Magnetic moments of Ta7Mn6C8 (P6/m)

The starting structure is that of Ta7Ru6B8 (P6/m), with Ru replaced by Mn, and B replaced by C.

VASP relaxed the atoms and the lattice in PBE, with PBE PAW potentials (C, Mn_pv, Ta_pv), a 520 eV cutoff, Gaussian smearing of 0.1 eV and 3×3×9 k-points along the computed cell's own vectors. The spins are collinear and spin–orbit coupling is left out, so no moment has an orbital part. An atom's moment is the part within a sphere round it, so the atoms' moments needn't add up to the cell's. In a test, such moments on V to Ni lay typically 0.2 to 0.4 μB from measured ordered moments. In a test, a search of spin orders like the one below ended with antiparallel spins for three in four known antiferromagnets, and with parallel ones for seven in eight ferromagnets.

Computing times, on virtual CPUs of a shared server
Method | k-points | Work | Runs | Total CPU time
PBE (VASP) | 3×3×9 | 1 cell of 21 atoms, relaxed | 5 | 2.6 h
A total includes any relaxation, mostly from another method's geometry, and further runs for band edges, spin states, other properties or references, whose cells and meshes can differ.

A machine-learned potential finds that the relaxed structure, once disturbed, distorts and gains about 162 meV per atom or more. The PBE formation energy is against the pure elements, each relaxed by the same method, and has no fitted corrections. In a test on known compounds, such values lay typically 0.05 eV per atom from measured enthalpies, and over 0.18 in one case of ten.

The crystal is hexagonal, P6/m (No. 175), with a = 9.567 Å, c = 2.992 Å. These and the sites are of the conventional cell, and the computed one has 21 atoms.

Element | Site | Position | Spin moment in PBE (μB)
C | 2c | 1/3, 2/3, 0 | −0.06
C | 6k | 0.0872, 0.3045, 1/2 | 0.03
Mn | 6k | 0.1656, 0.5385, 1/2 | 1.07
Ta | 1a | 0, 0, 0 | −0.12
Ta | 6j | 0.3612, 0.0892, 0 | −0.08

Property | Method and value
Net spin moment of the 21-atom cell | PBE gives 5.87 μB
Formation energy | PBE gives 0.035 eV/atom
Volume | PBE gives 11.29 Å³ per atom

In PBE the state given has parallel spins, and no gap or one of under 0.1 eV. Its spins started with sizes of 4 μB on Mn. The crystal was first relaxed from a start with parallel spins, and two other patterns of signs were then tried at that geometry. The first state is the one given. The nearest other had antiparallel spins that cancel, and lay 16 meV per atom of Mn above it. An order that wasn't tried may lie lower. The relaxation kept the symmetry of the atoms and their starting spins. Any distortions of under 0.02 Å were then averaged out.

As the formation energy is positive, the crystal is unstable against its elements in this method.